Relaxed structures: HfMoN2O2

In HfMoN2O2, every N atom was replaced by P or As. Each began in the structure of HfMoN2O2, and the atoms and the lattice relaxed within its symmetry.

HfMoAs2O2 (C2/m), unstable to distortion according to a learned potential, relaxed in PBEsol (VASP):
{"group": "C2/m", "cell": {"a": 12.405, "b": 3.285, "c": 9.582, "beta": 101.69}, "sites": [["As", "4i", 0.1089, 0.5, 0.0673], ["As", "4i", 0.2037, 0, 0.8002], ["Hf", "4i", 0.1781, 0, 0.3612], ["Mo", "4i", 0.0473, 0.5, 0.7994], ["O", "4i", 0.012, 0, 0.3215], ["O", "4i", 0.1707, 0.5, 0.4799]]}
